Relaxed structures: Ru2AgCu5

A uniaxial stress strained Ru2AgCu5 along [0001]. Positive strain is tensile. The atoms and the rest of the lattice relaxed, so that the only stress is the imposed one.

Ru2AgCu5 (P3m1), relaxed in LDA (GPAW):
{"group": "P3m1", "cell": {"a": 2.593, "c": 16.98}, "sites": [["Ag", "1a", 0, 0, 0.6949], ["Cu", "1a", 0, 0, 0.428], ["Cu", "1a", 0, 0, 0.943], ["Cu", "1c", "2/3", "1/3", 0.0603], ["Cu", "1c", "2/3", "1/3", 0.3101], ["Cu", "1c", "2/3", "1/3", 0.8264], ["Ru", "1a", 0, 0, 0.1852], ["Ru", "1c", "2/3", "1/3", 0.5521]]}

Ru2AgCu5 (P3m1), relaxed in MS-B86bl (VASP):
{"group": "P3m1", "cell": {"a": 2.628, "c": 17.218}, "sites": [["Ag", "1a", 0, 0, 0.6944], ["Cu", "1a", 0, 0, 0.4275], ["Cu", "1a", 0, 0, 0.9429], ["Cu", "1c", "2/3", "1/3", 0.0612], ["Cu", "1c", "2/3", "1/3", 0.3101], ["Cu", "1c", "2/3", "1/3", 0.8268], ["Ru", "1a", 0, 0, 0.1857], ["Ru", "1c", "2/3", "1/3", 0.5513]]}

Ru2AgCu5 (P3m1), relaxed in LAK (VASP):
{"group": "P3m1", "cell": {"a": 2.677, "c": 17.729}, "sites": [["Ag", "1a", 0, 0, 0.6944], ["Cu", "1a", 0, 0, 0.4274], ["Cu", "1a", 0, 0, 0.944], ["Cu", "1c", "2/3", "1/3", 0.062], ["Cu", "1c", "2/3", "1/3", 0.3092], ["Cu", "1c", "2/3", "1/3", 0.8273], ["Ru", "1a", 0, 0, 0.1857], ["Ru", "1c", "2/3", "1/3", 0.5499]]}

Ru2AgCu5 (P3m1), -3% uniaxial strain along [0001], relaxed in r2SCAN (VASP):
{"group": "P3m1", "cell": {"a": 2.652, "c": 16.775}, "sites": [["Ag", "1a", 0, 0, 0.6956], ["Cu", "1a", 0, 0, 0.4276], ["Cu", "1a", 0, 0, 0.943], ["Cu", "1c", "2/3", "1/3", 0.0598], ["Cu", "1c", "2/3", "1/3", 0.31], ["Cu", "1c", "2/3", "1/3", 0.8271], ["Ru", "1a", 0, 0, 0.185], ["Ru", "1c", "2/3", "1/3", 0.5518]]}

Ru2AgCu5 (P3m1), -3% uniaxial strain along [0001], relaxed in PBEsol (VASP):
{"group": "P3m1", "cell": {"a": 2.638, "c": 16.649}, "sites": [["Ag", "1a", 0, 0, 0.6951], ["Cu", "1a", 0, 0, 0.4283], ["Cu", "1a", 0, 0, 0.9426], ["Cu", "1c", "2/3", "1/3", 0.06], ["Cu", "1c", "2/3", "1/3", 0.3102], ["Cu", "1c", "2/3", "1/3", 0.8262], ["Ru", "1a", 0, 0, 0.1851], ["Ru", "1c", "2/3", "1/3", 0.5526]]}

Ru2AgCu5 (P3m1), -3% uniaxial strain along [0001], relaxed in MS-B86bl (VASP):
{"group": "P3m1", "cell": {"a": 2.648, "c": 16.704}, "sites": [["Ag", "1a", 0, 0, 0.6951], ["Cu", "1a", 0, 0, 0.4282], ["Cu", "1a", 0, 0, 0.9427], ["Cu", "1c", "2/3", "1/3", 0.0602], ["Cu", "1c", "2/3", "1/3", 0.3099], ["Cu", "1c", "2/3", "1/3", 0.8262], ["Ru", "1a", 0, 0, 0.1853], ["Ru", "1c", "2/3", "1/3", 0.5524]]}

Ru2AgCu5 (P3m1), -3% uniaxial strain along [0001], relaxed in LAK (VASP):
{"group": "P3m1", "cell": {"a": 2.697, "c": 17.197}, "sites": [["Ag", "1a", 0, 0, 0.6951], ["Cu", "1a", 0, 0, 0.4273], ["Cu", "1a", 0, 0, 0.9439], ["Cu", "1c", "2/3", "1/3", 0.0607], ["Cu", "1c", "2/3", "1/3", 0.3097], ["Cu", "1c", "2/3", "1/3", 0.8279], ["Ru", "1a", 0, 0, 0.1851], ["Ru", "1c", "2/3", "1/3", 0.5503]]}

Ru2AgCu5 (P3m1), -1.5% uniaxial strain along [0001], relaxed in r2SCAN (VASP):
{"group": "P3m1", "cell": {"a": 2.641, "c": 17.034}, "sites": [["Ag", "1a", 0, 0, 0.6953], ["Cu", "1a", 0, 0, 0.4275], ["Cu", "1a", 0, 0, 0.9432], ["Cu", "1c", "2/3", "1/3", 0.0602], ["Cu", "1c", "2/3", "1/3", 0.3099], ["Cu", "1c", "2/3", "1/3", 0.8272], ["Ru", "1a", 0, 0, 0.1851], ["Ru", "1c", "2/3", "1/3", 0.5515]]}

Ru2AgCu5 (P3m1), -1.5% uniaxial strain along [0001], relaxed in PBEsol (VASP):
{"group": "P3m1", "cell": {"a": 2.627, "c": 16.907}, "sites": [["Ag", "1a", 0, 0, 0.6948], ["Cu", "1a", 0, 0, 0.4283], ["Cu", "1a", 0, 0, 0.9428], ["Cu", "1c", "2/3", "1/3", 0.0603], ["Cu", "1c", "2/3", "1/3", 0.3101], ["Cu", "1c", "2/3", "1/3", 0.8262], ["Ru", "1a", 0, 0, 0.1852], ["Ru", "1c", "2/3", "1/3", 0.5524]]}

Ru2AgCu5 (P3m1), -1.5% uniaxial strain along [0001], relaxed in MS-B86bl (VASP):
{"group": "P3m1", "cell": {"a": 2.637, "c": 16.963}, "sites": [["Ag", "1a", 0, 0, 0.6948], ["Cu", "1a", 0, 0, 0.4275], ["Cu", "1a", 0, 0, 0.9429], ["Cu", "1c", "2/3", "1/3", 0.061], ["Cu", "1c", "2/3", "1/3", 0.31], ["Cu", "1c", "2/3", "1/3", 0.8266], ["Ru", "1a", 0, 0, 0.1856], ["Ru", "1c", "2/3", "1/3", 0.5516]]}

Ru2AgCu5 (P3m1), -1.5% uniaxial strain along [0001], relaxed in LAK (VASP):
{"group": "P3m1", "cell": {"a": 2.686, "c": 17.463}, "sites": [["Ag", "1a", 0, 0, 0.6947], ["Cu", "1a", 0, 0, 0.4271], ["Cu", "1a", 0, 0, 0.9439], ["Cu", "1c", "2/3", "1/3", 0.0611], ["Cu", "1c", "2/3", "1/3", 0.3099], ["Cu", "1c", "2/3", "1/3", 0.8276], ["Ru", "1a", 0, 0, 0.1856], ["Ru", "1c", "2/3", "1/3", 0.5502]]}

Ru2AgCu5 (P3m1), +1.5% uniaxial strain along [0001], relaxed in r2SCAN (VASP):
{"group": "P3m1", "cell": {"a": 2.622, "c": 17.553}, "sites": [["Ag", "1a", 0, 0, 0.6947], ["Cu", "1a", 0, 0, 0.4273], ["Cu", "1a", 0, 0, 0.9439], ["Cu", "1c", "2/3", "1/3", 0.061], ["Cu", "1c", "2/3", "1/3", 0.3097], ["Cu", "1c", "2/3", "1/3", 0.8275], ["Ru", "1a", 0, 0, 0.1853], ["Ru", "1c", "2/3", "1/3", 0.5507]]}

Ru2AgCu5 (P3m1), +1.5% uniaxial strain along [0001], relaxed in PBEsol (VASP):
{"group": "P3m1", "cell": {"a": 2.608, "c": 17.422}, "sites": [["Ag", "1a", 0, 0, 0.6941], ["Cu", "1a", 0, 0, 0.4281], ["Cu", "1a", 0, 0, 0.9434], ["Cu", "1c", "2/3", "1/3", 0.0612], ["Cu", "1c", "2/3", "1/3", 0.3099], ["Cu", "1c", "2/3", "1/3", 0.8262], ["Ru", "1a", 0, 0, 0.1855], ["Ru", "1c", "2/3", "1/3", 0.5516]]}

Ru2AgCu5 (P3m1), +1.5% uniaxial strain along [0001], relaxed in LAK (VASP):
{"group": "P3m1", "cell": {"a": 2.669, "c": 17.995}, "sites": [["Ag", "1a", 0, 0, 0.6941], ["Cu", "1a", 0, 0, 0.4268], ["Cu", "1a", 0, 0, 0.9447], ["Cu", "1c", "2/3", "1/3", 0.0619], ["Cu", "1c", "2/3", "1/3", 0.3095], ["Cu", "1c", "2/3", "1/3", 0.8281], ["Ru", "1a", 0, 0, 0.1857], ["Ru", "1c", "2/3", "1/3", 0.5492]]}

Ru2AgCu5 (P3m1), +3% uniaxial strain along [0001], relaxed in r2SCAN (VASP):
{"group": "P3m1", "cell": {"a": 2.614, "c": 17.813}, "sites": [["Ag", "1a", 0, 0, 0.6943], ["Cu", "1a", 0, 0, 0.427], ["Cu", "1a", 0, 0, 0.9444], ["Cu", "1c", "2/3", "1/3", 0.0617], ["Cu", "1c", "2/3", "1/3", 0.3095], ["Cu", "1c", "2/3", "1/3", 0.8277], ["Ru", "1a", 0, 0, 0.1855], ["Ru", "1c", "2/3", "1/3", 0.55]]}

Ru2AgCu5 (P3m1), +3% uniaxial strain along [0001], relaxed in PBEsol (VASP):
{"group": "P3m1", "cell": {"a": 2.6, "c": 17.679}, "sites": [["Ag", "1a", 0, 0, 0.6937], ["Cu", "1a", 0, 0, 0.428], ["Cu", "1a", 0, 0, 0.9437], ["Cu", "1c", "2/3", "1/3", 0.0616], ["Cu", "1c", "2/3", "1/3", 0.3098], ["Cu", "1c", "2/3", "1/3", 0.8263], ["Ru", "1a", 0, 0, 0.1857], ["Ru", "1c", "2/3", "1/3", 0.5512]]}

Ru2AgCu5 (P3m1), +3% uniaxial strain along [0001], relaxed in LDA (GPAW):
{"group": "P3m1", "cell": {"a": 2.576, "c": 17.489}, "sites": [["Ag", "1a", 0, 0, 0.6943], ["Cu", "1a", 0, 0, 0.4278], ["Cu", "1a", 0, 0, 0.9436], ["Cu", "1c", "2/3", "1/3", 0.0611], ["Cu", "1c", "2/3", "1/3", 0.3099], ["Cu", "1c", "2/3", "1/3", 0.8267], ["Ru", "1a", 0, 0, 0.1855], ["Ru", "1c", "2/3", "1/3", 0.5513]]}

Ru2AgCu5 (P3m1), +3% uniaxial strain along [0001], relaxed in MS-B86bl (VASP):
{"group": "P3m1", "cell": {"a": 2.612, "c": 17.738}, "sites": [["Ag", "1a", 0, 0, 0.6936], ["Cu", "1a", 0, 0, 0.4277], ["Cu", "1a", 0, 0, 0.9441], ["Cu", "1c", "2/3", "1/3", 0.0623], ["Cu", "1c", "2/3", "1/3", 0.3092], ["Cu", "1c", "2/3", "1/3", 0.8268], ["Ru", "1a", 0, 0, 0.1857], ["Ru", "1c", "2/3", "1/3", 0.5505]]}

Ru2AgCu5 (P3m1), +3% uniaxial strain along [0001], relaxed in LAK (VASP):
{"group": "P3m1", "cell": {"a": 2.661, "c": 18.261}, "sites": [["Ag", "1a", 0, 0, 0.6938], ["Cu", "1a", 0, 0, 0.4268], ["Cu", "1a", 0, 0, 0.9448], ["Cu", "1c", "2/3", "1/3", 0.0617], ["Cu", "1c", "2/3", "1/3", 0.3097], ["Cu", "1c", "2/3", "1/3", 0.8287], ["Ru", "1a", 0, 0, 0.1856], ["Ru", "1c", "2/3", "1/3", 0.5487]]}

Ru2AgCu5 (P3m1), +3% uniaxial strain along [0001], other dimensions held, relaxed in r2SCAN (VASP):
{"group": "P3m1", "cell": {"a": 2.631, "c": 17.813}, "sites": [["Ag", "1a", 0, 0, 0.6941], ["Cu", "1a", 0, 0, 0.427], ["Cu", "1a", 0, 0, 0.9445], ["Cu", "1c", "2/3", "1/3", 0.0619], ["Cu", "1c", "2/3", "1/3", 0.3093], ["Cu", "1c", "2/3", "1/3", 0.8277], ["Ru", "1a", 0, 0, 0.1856], ["Ru", "1c", "2/3", "1/3", 0.5498]]}

Ru2AgCu5 (P3m1), +3% uniaxial strain along [0001], other dimensions held, relaxed in PBEsol (VASP):
{"group": "P3m1", "cell": {"a": 2.617, "c": 17.679}, "sites": [["Ag", "1a", 0, 0, 0.6935], ["Cu", "1a", 0, 0, 0.4281], ["Cu", "1a", 0, 0, 0.9438], ["Cu", "1c", "2/3", "1/3", 0.0619], ["Cu", "1c", "2/3", "1/3", 0.3096], ["Cu", "1c", "2/3", "1/3", 0.8264], ["Ru", "1a", 0, 0, 0.1857], ["Ru", "1c", "2/3", "1/3", 0.551]]}

Ru2AgCu5 (P3m1), +3% uniaxial strain along [0001], other dimensions held, relaxed in MS-B86bl (VASP):
{"group": "P3m1", "cell": {"a": 2.628, "c": 17.738}, "sites": [["Ag", "1a", 0, 0, 0.6935], ["Cu", "1a", 0, 0, 0.4278], ["Cu", "1a", 0, 0, 0.9441], ["Cu", "1c", "2/3", "1/3", 0.0624], ["Cu", "1c", "2/3", "1/3", 0.3092], ["Cu", "1c", "2/3", "1/3", 0.8269], ["Ru", "1a", 0, 0, 0.1858], ["Ru", "1c", "2/3", "1/3", 0.5504]]}

Ru2AgCu5 (P3m1), +3% uniaxial strain along [0001], other dimensions held, relaxed in LAK (VASP):
{"group": "P3m1", "cell": {"a": 2.678, "c": 18.261}, "sites": [["Ag", "1a", 0, 0, 0.6937], ["Cu", "1a", 0, 0, 0.4268], ["Cu", "1a", 0, 0, 0.9448], ["Cu", "1c", "2/3", "1/3", 0.0622], ["Cu", "1c", "2/3", "1/3", 0.3094], ["Cu", "1c", "2/3", "1/3", 0.8288], ["Ru", "1a", 0, 0, 0.1857], ["Ru", "1c", "2/3", "1/3", 0.5485]]}
